Relaxed structures: Sr2BiTaO6

Hydrostatic pressure was applied to Sr2BiTaO6. The atoms and the lattice relaxed at each pressure.

Sr2BiTaO6 (P4/mmm), at 3 GPa, relaxed in PBE (VASP):
{"group": "P4/mmm", "cell": {"a": 4.242, "c": 8.485}, "sites": [["Bi", "1b", 0, 0, 0.5], ["O", "2e", 0, 0.5, 0.5], ["O", "2f", 0, 0.5, 0], ["O", "2g", 0, 0, 0.227], ["Sr", "2h", 0.5, 0.5, 0.2526], ["Ta", "1a", 0, 0, 0]]}

Sr2BiTaO6 (P4/mmm), at 6 GPa, relaxed in PBE (VASP):
{"group": "P4/mmm", "cell": {"a": 4.213, "c": 8.422}, "sites": [["Bi", "1b", 0, 0, 0.5], ["O", "2e", 0, 0.5, 0.5], ["O", "2f", 0, 0.5, 0], ["O", "2g", 0, 0, 0.228], ["Sr", "2h", 0.5, 0.5, 0.2522], ["Ta", "1a", 0, 0, 0]]}

Sr2BiTaO6 (P4/mmm), at 12 GPa, relaxed in PBE (VASP):
{"group": "P4/mmm", "cell": {"a": 4.164, "c": 8.318}, "sites": [["Bi", "1b", 0, 0, 0.5], ["O", "2e", 0, 0.5, 0.5], ["O", "2f", 0, 0.5, 0], ["O", "2g", 0, 0, 0.2294], ["Sr", "2h", 0.5, 0.5, 0.253], ["Ta", "1a", 0, 0, 0]]}
